Crystal record: Sr2AlAsO6 (Fm-3m)

This crystal was modelled from Sr2AlBiO6 (I4/m) by replacing Bi by As.

How was it computed?
Structure relaxed by PBEsol in our DFT code. Relaxed separately: the hybrid HSE06 (our DFT code), the machine-learned potential PET-MAD-S 1.6 and r2SCAN (our DFT code).

Computing times, on virtual CPUs of a shared AMD EPYC server
Method | k-points | One run
PBEsol (our DFT code) | 6×6×6 | 12 s on 1 CPU
r2SCAN (our DFT code) | 6×6×6 | 8 s on 1 CPU
HSE06 (our DFT code) | 3×3×3 | 27 s on 1 CPU
SCAN0 (VASP) | 3×3×3 | not given
RPA@r2SCAN (VASP) | n/a | not given
PET-MAD-S 1.6 | n/a | under 1 s on 1 CPU
One run is the wall time to compute the 10-atom cell from scratch, at fixed geometry with those k-points, plus any analysis of its bands, orbitals and charges, which differs between methods. Semilocal runs correct the energies, forces and stresses of HSE06 (our DFT code) and SCAN0 (VASP) for a coarse k-mesh, and a single run's time leaves them out. The RPA's time for a cell covers about twenty starts of its program, on the primitive cell and several k-meshes, which count as one run.

The HSE06 k-mesh is coarse, which can put its gap about 0.05 eV off.

Where are the atoms?
The crystal is cubic (Fm-3m). Its primitive cell in extended XYZ format, in Å:
10
Lattice="-2.6643 2.6643 3.7679 2.6643 -2.6643 3.7679 2.6643 2.6643 -3.7679" pbc="T T T"
O 0 0 1.848
O 0 0 5.688
O 1.307 1.307 0
O 1.358 1.358 3.768
O 4.022 1.307 0
O -1.358 1.358 3.768
Al 0 0 3.768
Sr 0 2.664 1.884
Sr 2.664 0 1.884
As 0 0 0

Al has 6 O at 1.92 Å; As has 6 O at 1.85 Å.

What does the calculation predict?
Property | PBEsol | HSE06 | PET-MAD-S 1.6 | r2SCAN
Band gap (eV) | 1.48 | 3.44 | n/a | 2.21
Formation energy (eV/atom) | −2.545 | −2.510 | n/a | −2.685
Volume per atom (Å³) | 10.70 | 10.66 | 10.73 | 10.73
Mean static permittivity | 18.4 | n/a | n/a | 17.1
Bulk modulus (GPa) | 179 | 188 | 185 | 188
Harmonic-mean electron mass (m_e) | 0.279 | 0.307 | n/a | 0.304
Long-wavelength refractive index | 2.04 | n/a | n/a | 1.95

In PBEsol the gap is direct; the valence edge is mainly O p; the conduction edge is mainly As s, Al s and O s. SCAN0 typically makes a semiconductor's gap 0.7 eV too wide. The hybrid SCAN0 in the program VASP disagrees on the band gap, giving 4.77 eV. The cohesive energies that follow leave out zero-point motion and spin-orbit coupling. Auxiliary-field quantum Monte Carlo (AFQMC, in our DFT code with VASP) gives a cohesive energy of 5.39 ± 0.08 eV/atom at the PBEsol geometry, while PBEsol gives 5.65, r2SCAN gives 5.38, Hartree-Fock gives 3.23 and the RPA on Hartree-Fock's orbitals gives 4.97.

What is known of its stability?
At 0 K, PBEsol finds no imaginary vibration at the zone centre. The RPA's numerical error is about 5 meV per atom in a crystal with a clear gap and 15 in one without, or at times three times that, so it doesn't resolve smaller differences. In RPA@r2SCAN (VASP), at the PBEsol geometry and so with some strain energy, this crystal's formation energy from the elements is −2.788 eV/atom.